Relaxed structures: HfZrTiPdNi3As4

One point defect at a time was put into HfZrTiPdNi3As4: Ni vacancy (4-fold site); As vacancy (7-fold site); As interstitial. The perfect cell has 33 atoms. Its lattice was held, and the atoms relaxed.

HfZrTiPdNi3As4 (P1), relaxed in r2SCAN:
33
Lattice="6.3922 -3.7829 -0.0078 -0.041 3.7829 7.2917 -6.3922 -7.5658 0.0078" pbc="T T T"
Hf -0.003 -7.565 0.005
Hf -0.003 -3.782 0.005
Hf 6.389 -3.782 -0.003
As -4.954 -5.674 1.547
As 1.438 -5.674 1.54
As 1.438 -1.891 1.54
Ni -1.038 -9.457 1.806
Ni -1.038 -5.674 1.806
Ni -1.038 -1.891 1.806
Ni 0.527 -7.566 2.654
Ni 0.527 -3.783 2.654
Ni 0.527 0 2.654
As -1.902 -7.564 2.995
As -1.902 -3.781 2.995
As 4.49 -3.781 2.987
Ti -3.571 -5.672 3.617
Ti 2.822 -5.672 3.609
Ti 2.822 -1.889 3.609
Zr -0.462 -5.672 4.496
Zr -0.462 -1.889 4.496
Zr 5.93 -1.889 4.489
As -4.911 -3.784 4.867
As 1.481 -3.784 4.86
As 1.481 -0.001 4.86
Ni -2.443 -3.785 5.439
Ni 3.949 -3.785 5.431
Ni 3.949 -0.002 5.431
Pd -4.369 -1.895 6.447
Pd 2.024 -1.895 6.439
Pd 2.024 1.888 6.439
As -1.91 -5.675 6.849
As -1.91 -1.892 6.849
As 4.482 -1.892 6.841

HfZrTiPdNi3As4 (P1), relaxed in PBEsol:
33
Lattice="6.3222 -3.7565 0.0041 -0.0271 3.7565 7.2601 -6.3222 -7.5129 -0.0041" pbc="T T T"
As -4.871 -5.634 1.515
As 1.451 -5.634 1.519
As 1.451 -1.878 1.519
Ni -1.022 -9.39 1.802
Ni -1.022 -5.634 1.802
Ni -1.022 -1.878 1.802
Ni 0.549 -7.513 2.645
Ni 0.549 -3.756 2.645
Ni 0.549 0 2.645
As -1.874 -7.512 2.979
As -1.874 -3.755 2.979
As 4.448 -3.755 2.983
Ti -3.529 -5.633 3.595
Ti 2.794 -5.633 3.599
Ti 2.794 -1.877 3.599
Zr -0.456 -5.633 4.487
Zr -0.456 -1.877 4.487
Zr 5.866 -1.877 4.491
As -4.854 -3.757 4.836
As 1.468 -3.757 4.84
As 1.468 -0.001 4.84
Ni -2.424 -3.758 5.421
Ni 3.899 -3.758 5.425
Ni 3.899 -0.002 5.425
Pd -4.308 -1.881 6.391
Pd 2.014 -1.881 6.395
Pd 2.014 1.875 6.395
As -1.891 -5.636 6.832
As -1.891 -1.879 6.832
As 4.431 -1.879 6.836
Hf -0.033 -3.755 7.256
Hf -0.033 0.001 7.256
Hf 6.289 0.001 7.26

HfZrTiPdNi3As4 (P1), relaxed in r2SCAN+rVV10:
33
Lattice="6.3667 -3.7691 -0.0044 -0.037 3.7691 7.2719 -6.3667 -7.5382 0.0044" pbc="T T T"
Hf -0.003 -7.537 0.004
Hf -0.003 -3.768 0.004
Hf 6.364 -3.768 -0.001
As -4.925 -5.653 1.537
As 1.442 -5.653 1.532
As 1.442 -1.884 1.532
Ni -1.032 -9.422 1.802
Ni -1.032 -5.653 1.802
Ni -1.032 -1.884 1.802
Ni 0.531 -7.538 2.648
Ni 0.531 -3.769 2.648
Ni 0.531 0 2.648
As -1.895 -7.537 2.98
As -1.895 -3.768 2.98
As 4.472 -3.768 2.975
Ti -3.554 -5.651 3.605
Ti 2.812 -5.651 3.6
Ti 2.812 -1.882 3.6
Zr -0.461 -5.652 4.487
Zr -0.461 -1.882 4.487
Zr 5.906 -1.882 4.483
As 1.476 -3.77 4.846
As 1.476 -0.001 4.846
As -4.89 -3.77 4.851
Ni -2.434 -3.771 5.426
Ni 3.932 -3.771 5.422
Ni 3.932 -0.002 5.422
Pd -4.347 -1.888 6.424
Pd 2.02 -1.888 6.42
Pd 2.02 1.881 6.42
As -1.903 -5.655 6.837
As -1.903 -1.885 6.837
As 4.463 -1.885 6.833

A neutral Ni vacancy (4-fold site) in HfZrTiPdNi3As4 (P1), 33-atom cell, relaxed in r2SCAN:
32
Lattice="6.3922 -3.7829 -0.0078 -0.041 3.7829 7.2917 -6.3922 -7.5658 0.0078" pbc="T T T"
Hf -0.023 -7.558 0.031
Hf -0.002 -3.79 0.019
Hf -0.003 -0.001 0.035
As 1.454 -5.672 1.531
As 1.441 -1.901 1.543
As -4.955 -5.667 1.552
Ni -1.032 -9.454 1.804
Ni -1.034 -5.673 1.787
Ni -1.032 -1.9 1.809
Ni 0.548 -7.554 2.661
Ni 0.532 -3.796 2.664
Ni 0.521 -0.001 2.666
As -1.876 -7.561 3.021
As -1.919 -3.789 2.983
As 4.471 -3.78 2.973
Ti -3.591 -5.707 3.62
Ti 2.819 -5.679 3.615
Ti 2.812 -1.849 3.607
Zr -0.466 -5.665 4.489
Zr -0.469 -1.891 4.49
Zr 5.929 -1.898 4.482
As -4.932 -3.786 4.894
As 1.472 -3.777 4.863
As 1.48 -0.003 4.871
Ni -2.446 -3.809 5.425
Ni 3.95 -3.756 5.412
Pd -4.374 -1.879 6.448
Pd 2.039 -1.895 6.429
Pd 2.032 1.88 6.439
As -1.883 -5.707 6.824
As -1.915 -1.885 6.826
As 4.511 -1.866 6.817

A neutral Ni vacancy (4-fold site) in HfZrTiPdNi3As4 (P1), 33-atom cell, relaxed in PBEsol:
32
Lattice="6.3222 -3.7565 0.0041 -0.0271 3.7565 7.2601 -6.3222 -7.5129 -0.0041" pbc="T T T"
Hf -0.03 -7.512 0.022
Hf -0.01 -3.759 0.009
Hf 0 -0.001 0.026
As -4.875 -5.627 1.522
As 1.463 -5.631 1.512
As 1.455 -1.888 1.525
Ni -1.021 -9.389 1.799
Ni -1.022 -5.634 1.786
Ni -1.018 -1.885 1.799
Ni 0.569 -7.501 2.649
Ni 0.553 -3.768 2.653
Ni 0.547 -0.001 2.658
As -1.848 -7.509 3.002
As -1.89 -3.761 2.968
As 4.431 -3.754 2.971
Ti -3.544 -5.668 3.601
Ti 2.793 -5.638 3.607
Ti 2.789 -1.837 3.601
Zr -0.458 -5.627 4.479
Zr -0.461 -1.877 4.482
Zr 5.869 -1.885 4.485
As 1.46 -3.751 4.843
As -4.869 -3.758 4.858
As 1.477 -0.003 4.857
Ni -2.424 -3.781 5.412
Ni 3.902 -3.731 5.409
Pd -4.316 -1.865 6.394
Pd 2.019 -1.887 6.39
Pd 2.016 1.87 6.397
As -1.876 -5.683 6.802
As -1.898 -1.873 6.811
As 4.447 -1.837 6.804

A neutral Ni vacancy (4-fold site) in HfZrTiPdNi3As4 (P1), 33-atom cell, relaxed in r2SCAN+rVV10:
32
Lattice="6.3667 -3.7691 -0.0044 -0.037 3.7691 7.2719 -6.3667 -7.5382 0.0044" pbc="T T T"
Hf -0.023 -7.533 0.03
Hf -0.003 -3.776 0.018
Hf -0.001 -0.002 0.034
As 1.456 -5.651 1.523
As -4.927 -5.646 1.541
As 1.445 -1.894 1.535
Ni -1.028 -9.42 1.799
Ni -1.031 -5.653 1.783
Ni -1.027 -1.892 1.804
Ni 0.551 -7.526 2.654
Ni 0.535 -3.781 2.658
Ni 0.526 -0.001 2.661
As -1.869 -7.533 3.008
As -1.911 -3.774 2.968
As 4.453 -3.766 2.962
Ti -3.574 -5.685 3.608
Ti 2.809 -5.658 3.606
Ti 2.804 -1.844 3.598
Zr -0.465 -5.645 4.479
Zr -0.467 -1.884 4.481
Zr 5.905 -1.892 4.476
As -4.91 -3.772 4.876
As 1.468 -3.763 4.85
As 1.48 -0.003 4.859
Ni -2.436 -3.794 5.413
Ni 3.935 -3.743 5.403
Pd -4.352 -1.872 6.425
Pd 2.034 -1.889 6.41
Pd 2.028 1.873 6.42
As -1.879 -5.69 6.81
As -1.908 -1.879 6.816
As 4.49 -1.855 6.806

A neutral As vacancy (7-fold site) in HfZrTiPdNi3As4 (P1), 33-atom cell, relaxed in r2SCAN:
32
Lattice="6.3922 -3.7829 -0.0078 -0.041 3.7829 7.2917 -6.3922 -7.5658 0.0078" pbc="T T T"
Hf -0.027 -11.318 0.02
Hf -0.064 -7.604 0.032
As 1.414 -5.68 1.512
As 1.47 -1.897 1.473
As -5.02 -5.664 1.576
Ni -1.049 -5.669 1.825
Ni -1.018 -1.884 1.788
Ni -1.015 -9.466 1.851
Ni 0.534 -7.532 2.698
Ni 0.543 -3.78 2.652
Ni 0.566 -0.033 2.673
As -1.908 -7.569 2.952
As -1.897 -3.769 2.97
As 4.498 -3.795 2.985
Ti -3.544 -5.667 3.628
Ti 2.791 -5.666 3.593
Ti 2.817 -1.91 3.569
Zr -0.463 -1.9 4.5
Zr 5.963 -1.886 4.489
Zr -0.546 -5.679 4.597
As -4.896 -3.777 4.904
As 1.467 -3.803 4.857
As 1.508 0.008 4.888
Ni -2.418 -3.794 5.387
Ni 3.953 -3.784 5.431
Ni 3.97 0.01 5.366
Pd 2.003 -1.922 6.428
Pd 2.161 1.905 6.404
Pd -4.4 -1.882 6.491
As -1.936 -1.92 6.849
As 4.477 -1.848 6.82
Hf -0.059 0.011 7.289

A neutral As vacancy (7-fold site) in HfZrTiPdNi3As4 (P1), 33-atom cell, relaxed in PBEsol:
32
Lattice="6.3222 -3.7565 0.0041 -0.0271 3.7565 7.2601 -6.3222 -7.5129 -0.0041" pbc="T T T"
Hf -0.046 -11.233 0.008
Hf -0.088 -7.564 0.023
As -4.934 -5.627 1.548
As 1.422 -5.644 1.494
As 1.484 -1.879 1.458
Ni -0.998 -9.402 1.844
Ni -1.031 -5.629 1.816
Ni -1.003 -1.87 1.786
Ni 0.567 -3.752 2.64
Ni 0.557 -7.483 2.686
Ni 0.59 -0.032 2.664
As -1.88 -7.517 2.936
As 4.457 -3.768 2.981
As -1.869 -3.741 2.956
Ti -3.502 -5.627 3.609
Ti 2.763 -5.624 3.588
Ti 2.791 -1.9 3.567
Zr -0.454 -1.883 4.49
Zr 5.904 -1.875 4.496
Zr -0.533 -5.639 4.577
As 1.451 -3.779 4.841
As -4.838 -3.751 4.876
As 1.5 0.01 4.872
Ni -2.4 -3.751 5.364
Ni 3.901 -3.758 5.421
Ni 3.923 -0.002 5.356
Pd -4.34 -1.869 6.439
Pd 1.988 -1.911 6.387
Pd 2.152 1.893 6.369
As -1.914 -1.898 6.829
As 4.419 -1.841 6.815
Hf -0.044 0.017 7.25

A neutral As vacancy (7-fold site) in HfZrTiPdNi3As4 (P1), 33-atom cell, relaxed in r2SCAN+rVV10:
32
Lattice="6.3667 -3.7691 -0.0044 -0.037 3.7691 7.2719 -6.3667 -7.5382 0.0044" pbc="T T T"
Hf -0.032 -11.275 0.018
Hf -0.074 -7.58 0.031
As 1.416 -5.66 1.507
As 1.476 -1.889 1.466
As -4.991 -5.643 1.566
Ni -1.014 -9.433 1.836
Ni -1.044 -5.647 1.821
Ni -1.013 -1.878 1.784
Ni 0.547 -3.765 2.644
Ni 0.538 -7.506 2.691
Ni 0.569 -0.033 2.665
As -1.901 -7.543 2.936
As -1.89 -3.754 2.956
As 4.478 -3.78 2.972
Ti -3.529 -5.647 3.614
Ti 2.782 -5.647 3.585
Ti 2.807 -1.903 3.562
Zr -0.462 -1.891 4.491
Zr 5.939 -1.881 4.481
Zr -0.547 -5.659 4.589
As 1.461 -3.79 4.843
As -4.875 -3.766 4.891
As 1.505 0.011 4.878
Ni -2.408 -3.775 5.377
Ni 3.935 -3.77 5.42
Ni 3.954 0.008 5.357
Pd 1.997 -1.918 6.41
Pd 2.18 1.898 6.392
Pd -4.38 -1.874 6.468
As -1.93 -1.908 6.838
As 4.456 -1.842 6.811
Hf -0.052 0.013 7.268

A neutral As interstitial in HfZrTiPdNi3As4 (P1), 33-atom cell, relaxed in r2SCAN:
34
Lattice="6.3922 -3.7829 -0.0078 -0.041 3.7829 7.2917 -6.3922 -7.5658 0.0078" pbc="T T T"
As -2.98 -7.506 1.411
As 1.411 -5.686 1.517
As -5.136 -5.612 1.528
As 1.315 -1.952 1.537
Ni -1.221 -9.31 1.74
Ni -1.183 -5.774 1.709
Ni -1.1 -1.906 1.785
Ni 0.485 -3.851 2.61
Ni 0.487 0.005 2.614
Ni 0.602 -7.522 2.69
As -1.907 -3.817 2.948
As 4.5 -3.751 2.919
As -1.63 -7.561 3.408
Ti -3.576 -5.733 3.524
Ti 2.855 -1.841 3.515
Ti 2.828 -5.674 3.574
Zr -0.423 -1.896 4.416
Zr -0.395 -5.579 4.54
Zr -0.406 1.794 4.551
As 1.545 -3.736 4.787
As 1.532 -0.034 4.825
As -4.863 -3.798 4.875
Ni -2.439 -3.796 5.373
Ni 3.959 -3.748 5.351
Ni 3.914 -0.043 5.553
Pd 1.966 -5.624 6.429
Pd 2.013 -1.908 6.432
Pd 1.986 1.842 6.443
As -1.938 -1.842 6.692
As -1.92 -5.7 6.776
As 4.468 -1.928 6.85
Hf -0.062 -3.737 7.22
Hf -0.051 -0.037 7.246
Hf 6.323 -0.01 7.253

A neutral As interstitial in HfZrTiPdNi3As4 (P1), 33-atom cell, relaxed in PBEsol:
34
Lattice="6.3222 -3.7565 0.0041 -0.0271 3.7565 7.2601 -6.3222 -7.5129 -0.0041" pbc="T T T"
As -2.96 -7.43 1.283
As -5.064 -5.568 1.507
As 1.423 -5.648 1.498
As 1.343 -1.942 1.52
Ni -1.152 -5.719 1.72
Ni -1.204 -9.256 1.751
Ni -1.074 -1.894 1.784
Ni 0.519 -3.821 2.612
Ni 0.535 -0.003 2.616
Ni 0.591 -7.465 2.674
As -1.883 -3.788 2.936
As 4.463 -3.728 2.919
As -1.651 -7.509 3.365
Ti -3.536 -5.687 3.51
Ti 2.82 -1.846 3.53
Ti 2.798 -5.63 3.57
Zr -0.42 -1.883 4.413
Zr -0.398 -5.554 4.526
Zr -0.405 1.794 4.534
As -4.815 -3.771 4.836
As 1.521 -3.724 4.781
As 1.514 -0.03 4.814
Ni 3.91 -3.719 5.343
Ni -2.421 -3.769 5.361
Ni 3.87 -0.044 5.54
Pd 2.007 -1.896 6.386
Pd -4.353 -1.846 6.392
Pd 1.992 1.841 6.399
As -1.908 -1.818 6.678
As -1.891 -5.667 6.762
As 4.42 -1.917 6.845
Hf -0.053 -3.713 7.185
Hf -0.033 -0.03 7.211
Hf 6.276 -0.014 7.231

A neutral As interstitial in HfZrTiPdNi3As4 (P1), 33-atom cell, relaxed in r2SCAN+rVV10:
34
Lattice="6.3667 -3.7691 -0.0044 -0.037 3.7691 7.2719 -6.3667 -7.5382 0.0044" pbc="T T T"
As -2.968 -7.472 1.384
As 1.415 -5.667 1.51
As -5.11 -5.589 1.521
As 1.321 -1.946 1.529
Ni -1.215 -9.277 1.738
Ni -1.173 -5.75 1.707
Ni -1.093 -1.9 1.781
Ni 0.49 -3.837 2.605
Ni 0.496 0.003 2.61
Ni 0.596 -7.493 2.682
As -1.902 -3.803 2.933
As 4.483 -3.737 2.908
As -1.633 -7.534 3.395
Ti -3.56 -5.711 3.513
Ti 2.843 -1.84 3.509
Ti 2.818 -5.651 3.565
Zr -0.424 -1.89 4.408
Zr -0.395 -5.561 4.529
Zr -0.407 1.79 4.541
As 1.539 -3.725 4.775
As 1.527 -0.035 4.814
As -4.843 -3.785 4.858
Ni 3.941 -3.733 5.342
Ni -2.432 -3.78 5.359
Ni 3.897 -0.044 5.543
Pd 1.966 -5.605 6.413
Pd 2.012 -1.903 6.412
Pd 1.987 1.837 6.424
As -1.928 -1.832 6.68
As -1.911 -5.68 6.762
As 4.451 -1.922 6.842
Hf -0.057 -3.724 7.2
Hf -0.044 -0.037 7.226
Hf 6.304 -0.01 7.238
